Relaxed structures: ZrAu4

Shear strain was applied to ZrAu4 between [100] and [010]. The strain is the decrease of the right angle between them, in hundredths of a radian. Only the atoms relaxed in the strained cells.

ZrAu4 (Pnma), relaxed in PBE (VASP):
{"group": "Pnma", "cell": {"a": 5.106, "b": 4.953, "c": 14.569}, "sites": [["Au", "4c", 0.157, 0.25, 0.7987], ["Au", "4c", 0.1601, 0.25, 0.3993], ["Au", "4c", 0.1616, 0.25, 0.9998], ["Au", "4c", 0.1763, 0.25, 0.1966], ["Zr", "4c", 0.1567, 0.25, 0.5981]]}

ZrAu4 (Pnma), +1.12% shear strain between [100] and [010], relaxed in PBE (VASP):
{"group": "P2_1/c", "cell": {"a": 4.953, "b": 14.569, "c": 5.106, "beta": 90.64}, "sites": [["Au", "4e", 0.2489, 0.6007, 0.8397], ["Au", "4e", 0.2497, 0.2013, 0.8428], ["Au", "4e", 0.2506, 0.0002, 0.8383], ["Au", "4e", 0.251, 0.6966, 0.3234], ["Zr", "4e", 0.2496, 0.0981, 0.3432]]}

ZrAu4 (Pnma), +2.25% shear strain between [100] and [010], relaxed in PBE (VASP):
{"group": "P2_1/c", "cell": {"a": 4.954, "b": 14.569, "c": 5.106, "beta": 91.29}, "sites": [["Au", "4e", 0.2479, 0.6007, 0.8396], ["Au", "4e", 0.2493, 0.2014, 0.8426], ["Au", "4e", 0.251, 0.0002, 0.8381], ["Au", "4e", 0.252, 0.6966, 0.3233], ["Zr", "4e", 0.2493, 0.0981, 0.343]]}

ZrAu4 (Pnma), +3.38% shear strain between [100] and [010], relaxed in PBE (VASP):
{"group": "P2_1/c", "cell": {"a": 4.954, "b": 14.569, "c": 5.106, "beta": 91.94}, "sites": [["Au", "4e", 0.2469, 0.6007, 0.8392], ["Au", "4e", 0.2489, 0.2014, 0.8422], ["Au", "4e", 0.2516, 0.0002, 0.8377], ["Au", "4e", 0.2533, 0.6967, 0.3229], ["Zr", "4e", 0.2489, 0.0981, 0.3428]]}
